Relaxed structures: CsH

Films of CsH with (110) faces were cut to different thicknesses. Each has the bulk's composition, and bare surfaces. The in-plane lattice was held at the bulk's, and all atoms relaxed.

CsH (Pm-3m), relaxed in r2SCAN (VASP):
{"group": "Pm-3m", "cell": {"a": 3.819}, "sites": [["Cs", "1a", 0, 0, 0], ["H", "1b", 0.5, 0.5, 0.5]]}

CsH (Pm-3m), relaxed in vdW-DF-C09 (SIESTA):
{"group": "Pm-3m", "cell": {"a": 3.729}, "sites": [["Cs", "1a", 0, 0, 0], ["H", "1b", 0.5, 0.5, 0.5]]}

The (110) surface of CsH (Pm-3m), 7.9 Å film, relaxed in r2SCAN (VASP):
6
Lattice="3.819 0 0 0 5.4009 0 0 0 18.2584" pbc="T T F"
Cs 0 2.7 6.447
H 1.91 0 6.55
Cs 0 0 9.129
H 1.91 2.7 9.129
H 1.91 0 11.708
Cs 0 2.7 11.811

The (110) surface of CsH (Pm-3m), 7.9 Å film, relaxed in PBEsol (GPAW):
6
Lattice="3.7228 0 0 0 5.2648 0 0 0 18.2584" pbc="T T F"
Cs 0 2.632 6.502
H 1.861 0 6.624
Cs 0 0 9.129
H 1.861 2.632 9.129
H 1.861 0 11.635
Cs 0 2.632 11.756

The (110) surface of CsH (Pm-3m), 7.9 Å film, relaxed in vdW-DF-C09 (SIESTA):
6
Lattice="3.7292 0 0 0 5.2739 0 0 0 18.2584" pbc="T T F"
Cs 0 2.637 6.496
H 1.865 0 6.589
Cs 0 0 9.129
H 1.865 2.637 9.129
H 1.865 0 11.67
Cs 0 2.637 11.763

The (110) surface of CsH (Pm-3m), 10.5 Å film, relaxed in r2SCAN (VASP):
8
Lattice="3.819 0 0 0 5.4009 0 0 0 20.8876" pbc="T T F"
Cs 0 2.7 6.406
H 1.91 0 6.545
H 1.91 2.7 9.009
Cs 0 0 9.093
Cs 0 2.7 11.795
H 1.91 0 11.879
H 1.91 2.7 14.342
Cs 0 0 14.482

The (110) surface of CsH (Pm-3m), 10.5 Å film, relaxed in PBEsol (GPAW):
8
Lattice="3.7228 0 0 0 5.2648 0 0 0 20.8876" pbc="T T F"
Cs 0 2.632 6.487
H 1.861 0 6.656
H 1.861 2.632 9.02
Cs 0 0 9.124
Cs 0 2.632 11.764
H 1.861 0 11.868
H 1.861 2.632 14.231
Cs 0 0 14.4

The (110) surface of CsH (Pm-3m), 10.5 Å film, relaxed in vdW-DF-C09 (SIESTA):
8
Lattice="3.7292 0 0 0 5.2739 0 0 0 20.8876" pbc="T T F"
Cs 0 2.637 6.486
H 1.865 0 6.622
H 1.865 2.637 9.04
Cs 0 0 9.132
H 1.865 0 11.847
Cs 0 2.637 11.756
H 1.865 2.637 14.266
Cs 0 0 14.402

The (110) surface of CsH (Pm-3m), 13.1 Å film, relaxed in r2SCAN (VASP):
10
Lattice="3.819 0 0 0 5.4009 0 0 0 23.5168" pbc="T T F"
Cs 0 2.7 6.363
H 1.91 0 6.49
Cs 0 0 9.048
H 1.91 2.7 8.994
H 1.91 0 11.758
Cs 0 2.7 11.758
Cs 0 0 14.469
H 1.91 2.7 14.523
H 1.91 0 17.027
Cs 0 2.7 17.154

The (110) surface of CsH (Pm-3m), 13.1 Å film, relaxed in PBEsol (GPAW):
10
Lattice="3.7228 0 0 0 5.2648 0 0 0 23.5168" pbc="T T F"
Cs 0 2.632 6.482
H 1.861 0 6.634
H 1.861 2.632 9.047
Cs 0 0 9.113
H 1.861 0 11.758
Cs 0 2.632 11.758
Cs 0 0 14.404
H 1.861 2.632 14.469
H 1.861 0 16.883
Cs 0 2.632 17.035

The (110) surface of CsH (Pm-3m), 13.1 Å film, relaxed in vdW-DF-C09 (SIESTA):
10
Lattice="3.7292 0 0 0 5.2739 0 0 0 23.5168" pbc="T T F"
Cs 0 2.637 6.484
H 1.865 0 6.604
Cs 0 0 9.124
H 1.865 2.637 9.066
H 1.865 0 11.758
Cs 0 2.637 11.758
Cs 0 0 14.393
H 1.865 2.637 14.451
H 1.865 0 16.913
Cs 0 2.637 17.033

The (110) surface of CsH (Pm-3m), 15.8 Å film, relaxed in r2SCAN (VASP):
12
Lattice="3.819 0 0 0 5.4009 0 0 0 26.146" pbc="T T F"
Cs 0 2.7 6.329
H 1.91 0 6.46
Cs 0 0 9.015
H 1.91 2.7 8.95
H 1.91 0 11.747
Cs 0 2.7 11.719
Cs 0 0 14.427
H 1.91 2.7 14.399
Cs 0 2.7 17.131
H 1.91 0 17.196
H 1.91 2.7 19.686
Cs 0 0 19.817

The (110) surface of CsH (Pm-3m), 15.8 Å film, relaxed in PBEsol (GPAW):
12
Lattice="3.7228 0 0 0 5.2648 0 0 0 26.146" pbc="T T F"
Cs 0 2.632 6.473
H 1.861 0 6.631
H 1.861 2.632 9.026
Cs 0 0 9.106
Cs 0 2.632 11.748
H 1.861 0 11.786
Cs 0 0 14.398
H 1.861 2.632 14.36
Cs 0 2.632 17.04
H 1.861 0 17.12
H 1.861 2.632 19.515
Cs 0 0 19.673

The (110) surface of CsH (Pm-3m), 15.8 Å film, relaxed in vdW-DF-C09 (SIESTA):
12
Lattice="3.7292 0 0 0 5.2739 0 0 0 26.146" pbc="T T F"
Cs 0 2.637 6.48
H 1.865 0 6.606
Cs 0 0 9.122
H 1.865 2.637 9.052
H 1.865 0 11.783
Cs 0 2.637 11.75
Cs 0 0 14.396
H 1.865 2.637 14.363
Cs 0 2.637 17.024
H 1.865 0 17.094
H 1.865 2.637 19.541
Cs 0 0 19.666
